Relaxed structures: ZrSe2

In ZrSe2 at 3 GPa, every Se atom was replaced by S or Te. Each began in the structure of ZrSe2, and the atoms and the lattice relaxed at 3 GPa within its symmetry.

ZrSe2 (P-3m1), at 3 GPa, relaxed in PBE+D3(BJ) (GPAW):
{"group": "P-3m1", "cell": {"a": 3.666, "c": 5.816}, "sites": [["Se", "2d", "1/3", "2/3", 0.2771], ["Zr", "1a", 0, 0, 0]]}

ZrS2 (P-3m1), at 3 GPa, relaxed in PBE+D3(BJ) (GPAW):
{"group": "P-3m1", "cell": {"a": 3.581, "c": 5.49}, "sites": [["S", "2d", "1/3", "2/3", 0.2676], ["Zr", "1a", 0, 0, 0]]}

ZrTe2 (P-3m1), at 3 GPa, relaxed in PBE+D3(BJ) (GPAW):
{"group": "P-3m1", "cell": {"a": 3.776, "c": 6.377}, "sites": [["Te", "2d", "1/3", "2/3", 0.2886], ["Zr", "1a", 0, 0, 0]]}
